Relaxed structures: Pd2Cu3

One point defect at a time was put into Pd2Cu3: Cu vacancy (site 1 of 2); Cu vacancy (site 2 of 2); O interstitial. The perfect cell has 30 atoms. Its lattice was held, and the atoms relaxed.

Pd2Cu3 (C2/m), relaxed in PBEsol:
{"group": "C2/m", "cell": {"a": 8.191, "b": 3.727, "c": 5.801, "beta": 134.06}, "sites": [["Cu", "2a", 0, 0, 0], ["Cu", "4i", 0.1981, 0, 0.5955], ["Pd", "4i", 0.0929, 0.5, 0.7994]]}

A neutral Cu vacancy (site 1 of 2) in Pd2Cu3 (C2/m), 30-atom cell, relaxed in r2SCAN:
{"group": "C2/m", "cell": {"a": 8.394, "b": 11.244, "c": 8.234, "beta": 90.89}, "sites": [["Cu", "2d", 0, 0.5, 0.5], ["Cu", "4g", 0, 0.3319, 0], ["Cu", "4h", 0, 0.166, 0.5], ["Cu", "4i", 0.2009, 0, 0.3987], ["Cu", "4i", 0.203, 0.5, 0.903], ["Cu", "8j", 0.198, 0.3311, 0.3987], ["Cu", "8j", 0.208, 0.1677, 0.899], ["Pd", "4i", 0.0977, 0.5, 0.1925], ["Pd", "4i", 0.1055, 0, 0.6918], ["Pd", "8j", 0.0944, 0.1604, 0.1852], ["Pd", "8j", 0.1036, 0.3323, 0.6945]]}

A neutral Cu vacancy (site 1 of 2) in Pd2Cu3 (C2/m), 30-atom cell, relaxed in PBEsol:
{"group": "C2/m", "cell": {"a": 8.339, "b": 11.181, "c": 8.191, "beta": 90.84}, "sites": [["Cu", "2d", 0, 0.5, 0.5], ["Cu", "4g", 0, 0.332, 0], ["Cu", "4h", 0, 0.166, 0.5], ["Cu", "4i", 0.2004, 0, 0.399], ["Cu", "4i", 0.2033, 0.5, 0.9033], ["Cu", "8j", 0.198, 0.3313, 0.3989], ["Cu", "8j", 0.2076, 0.1675, 0.8991], ["Pd", "4i", 0.0974, 0.5, 0.1933], ["Pd", "4i", 0.1054, 0, 0.6933], ["Pd", "8j", 0.0945, 0.1607, 0.1862], ["Pd", "8j", 0.1036, 0.3324, 0.6953]]}

A neutral Cu vacancy (site 2 of 2) in Pd2Cu3 (C2/m), 30-atom cell, relaxed in r2SCAN:
29
Lattice="-0.0651 5.6221 -4.1964 -0.0651 -5.6221 -4.1964 -8.2339 0 0.0001" pbc="T T T"
Cu -8.354 0 -8.382
Pd -5.823 0 -7.538
Cu -7.517 -1.882 -6.692
Cu -3.382 0 -6.684
Cu -7.517 1.882 -6.692
Cu -5.031 -1.871 -5.897
Cu -5.031 1.871 -5.897
Pd -6.82 0 -5.057
Pd -6.723 -3.75 -5.039
Pd -2.599 -1.878 -5.035
Pd -2.599 1.878 -5.035
Pd -6.723 3.75 -5.039
Cu -4.172 -3.748 -4.192
Cu -0.075 -1.895 -4.184
Cu -4.193 0 -4.228
Cu -0.075 1.895 -4.184
Cu -4.172 3.748 -4.192
Pd -5.755 -1.858 -3.364
Pd -1.628 0 -3.387
Pd -5.755 1.858 -3.364
Pd -1.625 -3.78 -3.331
Pd -1.625 3.78 -3.331
Cu -3.33 -1.874 -2.504
Cu -7.462 0 -2.504
Cu -3.33 1.874 -2.504
Cu -0.848 -1.88 -1.695
Cu -4.958 0 -1.696
Cu -0.848 1.88 -1.695
Pd -2.532 0 -0.85

A neutral Cu vacancy (site 2 of 2) in Pd2Cu3 (C2/m), 30-atom cell, relaxed in PBEsol:
29
Lattice="-0.0632 5.5906 -4.1691 -0.0632 -5.5906 -4.1691 -8.1913 0 0.0033" pbc="T T T"
Cu -8.309 0 -8.319
Pd -5.795 0 -7.487
Cu -7.478 -1.869 -6.646
Cu -3.361 0 -6.642
Cu -7.478 1.869 -6.646
Cu -5.002 -1.861 -5.854
Cu -5.002 1.861 -5.854
Pd -6.68 -3.729 -5.002
Pd -2.575 -1.865 -5.002
Pd -6.772 0 -5.02
Pd -2.575 1.865 -5.002
Pd -6.68 3.729 -5.002
Cu -4.149 -3.726 -4.164
Cu -0.073 -1.883 -4.159
Cu -4.169 0 -4.196
Cu -0.073 1.883 -4.159
Cu -4.149 3.726 -4.164
Pd -1.624 0 -3.364
Pd -1.623 -3.757 -3.31
Pd -5.731 -1.849 -3.339
Pd -5.731 1.849 -3.339
Pd -1.623 3.757 -3.31
Cu -3.312 -1.863 -2.488
Cu -7.423 0 -2.485
Cu -3.312 1.863 -2.488
Cu -0.842 -1.868 -1.683
Cu -4.931 0 -1.682
Cu -0.842 1.868 -1.683
Pd -2.512 0 -0.843

A neutral O interstitial in Pd2Cu3 (C2/m), 30-atom cell, relaxed in r2SCAN:
31
Lattice="-0.0651 5.6221 -4.1964 -0.0651 -5.6221 -4.1964 -8.2339 0 0.0001" pbc="T T T"
Pd -5.942 0 -7.595
Cu -3.352 0 -6.903
Cu -7.558 -1.887 -6.717
Cu -7.558 1.887 -6.717
Cu -0.955 0 -5.961
Cu -5.076 -1.924 -5.943
Cu -5.076 1.924 -5.943
O -4.71 0 -5.54
Pd -6.755 -3.725 -5.049
Pd -2.595 -1.847 -5.038
Pd -6.889 0 -5.014
Pd -2.595 1.847 -5.038
Pd -6.755 3.725 -5.049
Cu -4.204 -3.738 -4.237
Cu -0.083 -1.916 -4.202
Cu -0.083 1.916 -4.202
Cu -4.204 3.738 -4.237
Cu -4.009 0 -3.783
Pd -1.659 -3.76 -3.404
Pd -1.5 0 -3.383
Pd -1.659 3.76 -3.404
Pd -5.766 -1.862 -3.346
Pd -5.766 1.862 -3.346
Cu -3.317 -1.944 -2.48
Cu -7.411 0 -2.458
Cu -3.317 1.944 -2.48
Cu -0.858 -1.902 -1.728
Cu -0.858 1.902 -1.728
Cu -5.002 0 -1.608
Pd -2.546 0 -0.959
Cu -0.041 0 -0.054

A neutral O interstitial in Pd2Cu3 (C2/m), 30-atom cell, relaxed in PBEsol:
31
Lattice="-0.0632 5.5906 -4.1691 -0.0632 -5.5906 -4.1691 -8.1913 0 0.0033" pbc="T T T"
Pd -5.903 0 -7.54
Cu -3.328 0 -6.847
Cu -7.514 -1.876 -6.671
Cu -7.514 1.876 -6.671
Cu -5.047 -1.924 -5.901
Cu -0.946 0 -5.919
Cu -5.047 1.924 -5.901
O -4.711 0 -5.515
Pd -6.712 -3.707 -5.012
Pd -2.581 -1.831 -5.006
Pd -6.841 0 -4.981
Pd -2.581 1.831 -5.006
Pd -6.712 3.707 -5.012
Cu -4.178 -3.717 -4.203
Cu -0.082 -1.903 -4.177
Cu -0.082 1.903 -4.177
Cu -4.178 3.717 -4.203
Cu -3.992 0 -3.77
Pd -1.652 -3.734 -3.38
Pd -1.501 0 -3.357
Pd -1.652 3.734 -3.38
Pd -5.74 -1.847 -3.328
Pd -5.74 1.847 -3.328
Cu -3.297 -1.928 -2.463
Cu -3.297 1.928 -2.463
Cu -7.375 0 -2.441
Cu -0.851 -1.891 -1.713
Cu -0.851 1.891 -1.713
Cu -4.971 0 -1.597
Pd -2.523 0 -0.943
Cu -0.038 0 -0.048
